Relaxed structures: Ti2Se3Te

A uniaxial stress strained Ti2Se3Te along [0001]. Positive strain is tensile. Indices refer to the conventional cell of the ordered crystal (P-6m2). The atoms and the rest of the lattice relaxed, so that the only stress is the imposed one.

Ti2Se3Te (P-6m2), relaxed in r2SCAN+D3(BJ) (VASP):
{"group": "P-6m2", "cell": {"a": 3.541, "c": 25.766}, "sites": [["Se", "2g", 0, 0, 0.0613], ["Se", "2i", "2/3", "1/3", 0.1808], ["Se", "2i", "2/3", "1/3", 0.3035], ["Te", "2g", 0, 0, 0.4291], ["Ti", "1e", "2/3", "1/3", 0], ["Ti", "1f", "2/3", "1/3", 0.5], ["Ti", "2g", 0, 0, 0.242]]}

Ti2Se3Te (P-6m2), -2.4% uniaxial strain along [0001], relaxed in r2SCAN+D3(BJ) (VASP):
{"group": "P-6m2", "cell": {"a": 3.552, "c": 25.15}, "sites": [["Se", "2g", 0, 0, 0.0624], ["Se", "2i", "2/3", "1/3", 0.1795], ["Se", "2i", "2/3", "1/3", 0.3044], ["Te", "2g", 0, 0, 0.4279], ["Ti", "1e", "2/3", "1/3", 0], ["Ti", "1f", "2/3", "1/3", 0.5], ["Ti", "2g", 0, 0, 0.2417]]}

Ti2Se3Te (P-6m2), -2.4% uniaxial strain along [0001], relaxed in rev-vdW-DF2 (VASP):
{"group": "P-6m2", "cell": {"a": 3.541, "c": 25.033}, "sites": [["Se", "2g", 0, 0, 0.0632], ["Se", "2i", "2/3", "1/3", 0.1781], ["Se", "2i", "2/3", "1/3", 0.3047], ["Te", "2g", 0, 0, 0.4263], ["Ti", "1e", "2/3", "1/3", 0], ["Ti", "1f", "2/3", "1/3", 0.5], ["Ti", "2g", 0, 0, 0.2411]]}

Ti2Se3Te (P-6m2), -1.2% uniaxial strain along [0001], relaxed in r2SCAN+D3(BJ) (VASP):
{"group": "P-6m2", "cell": {"a": 3.546, "c": 25.459}, "sites": [["Se", "2g", 0, 0, 0.0619], ["Se", "2i", "2/3", "1/3", 0.1802], ["Se", "2i", "2/3", "1/3", 0.3039], ["Te", "2g", 0, 0, 0.4285], ["Ti", "1e", "2/3", "1/3", 0], ["Ti", "1f", "2/3", "1/3", 0.5], ["Ti", "2g", 0, 0, 0.2418]]}

Ti2Se3Te (P-6m2), -1.2% uniaxial strain along [0001], relaxed in rev-vdW-DF2 (VASP):
{"group": "P-6m2", "cell": {"a": 3.534, "c": 25.341}, "sites": [["Se", "2g", 0, 0, 0.0627], ["Se", "2i", "2/3", "1/3", 0.1787], ["Se", "2i", "2/3", "1/3", 0.3042], ["Te", "2g", 0, 0, 0.4268], ["Ti", "1e", "2/3", "1/3", 0], ["Ti", "1f", "2/3", "1/3", 0.5], ["Ti", "2g", 0, 0, 0.2411]]}

Ti2Se3Te (P-6m2), +1.2% uniaxial strain along [0001], relaxed in r2SCAN+D3(BJ) (VASP):
{"group": "P-6m2", "cell": {"a": 3.537, "c": 26.077}, "sites": [["Se", "2g", 0, 0, 0.0607], ["Se", "2i", "2/3", "1/3", 0.1813], ["Se", "2i", "2/3", "1/3", 0.3029], ["Te", "2g", 0, 0, 0.4297], ["Ti", "1e", "2/3", "1/3", 0], ["Ti", "1f", "2/3", "1/3", 0.5], ["Ti", "2g", 0, 0, 0.2419]]}

Ti2Se3Te (P-6m2), +1.2% uniaxial strain along [0001], relaxed in rev-vdW-DF2 (VASP):
{"group": "P-6m2", "cell": {"a": 3.522, "c": 25.956}, "sites": [["Se", "2g", 0, 0, 0.0616], ["Se", "2i", "2/3", "1/3", 0.1799], ["Se", "2i", "2/3", "1/3", 0.3033], ["Te", "2g", 0, 0, 0.4279], ["Ti", "1e", "2/3", "1/3", 0], ["Ti", "1f", "2/3", "1/3", 0.5], ["Ti", "2g", 0, 0, 0.2413]]}

Ti2Se3Te (P-6m2), +2.4% uniaxial strain along [0001], relaxed in r2SCAN+D3(BJ) (VASP):
{"group": "P-6m2", "cell": {"a": 3.532, "c": 26.387}, "sites": [["Se", "2g", 0, 0, 0.0602], ["Se", "2i", "2/3", "1/3", 0.1822], ["Se", "2i", "2/3", "1/3", 0.3025], ["Te", "2g", 0, 0, 0.4303], ["Ti", "1e", "2/3", "1/3", 0], ["Ti", "1f", "2/3", "1/3", 0.5], ["Ti", "2g", 0, 0, 0.2421]]}

Ti2Se3Te (P-6m2), +2.4% uniaxial strain along [0001], relaxed in rev-vdW-DF2 (VASP):
{"group": "P-6m2", "cell": {"a": 3.517, "c": 26.264}, "sites": [["Se", "2g", 0, 0, 0.0611], ["Se", "2i", "2/3", "1/3", 0.1808], ["Se", "2i", "2/3", "1/3", 0.3031], ["Te", "2g", 0, 0, 0.4286], ["Ti", "1e", "2/3", "1/3", 0], ["Ti", "1f", "2/3", "1/3", 0.5], ["Ti", "2g", 0, 0, 0.2416]]}

Ti2Se3Te (P-6m2), +2.4% uniaxial strain along [0001], other dimensions held, relaxed in r2SCAN+D3(BJ) (VASP):
{"group": "P-6m2", "cell": {"a": 3.541, "c": 26.387}, "sites": [["Se", "2g", 0, 0, 0.0601], ["Se", "2i", "2/3", "1/3", 0.1824], ["Se", "2i", "2/3", "1/3", 0.3027], ["Te", "2g", 0, 0, 0.4305], ["Ti", "1e", "2/3", "1/3", 0], ["Ti", "1f", "2/3", "1/3", 0.5], ["Ti", "2g", 0, 0, 0.2423]]}

Ti2Se3Te (P-6m2), +2.4% uniaxial strain along [0001], other dimensions held, relaxed in rev-vdW-DF2 (VASP):
{"group": "P-6m2", "cell": {"a": 3.528, "c": 26.264}, "sites": [["Se", "2g", 0, 0, 0.061], ["Se", "2i", "2/3", "1/3", 0.1811], ["Se", "2i", "2/3", "1/3", 0.3032], ["Te", "2g", 0, 0, 0.4288], ["Ti", "1e", "2/3", "1/3", 0], ["Ti", "1f", "2/3", "1/3", 0.5], ["Ti", "2g", 0, 0, 0.2419]]}
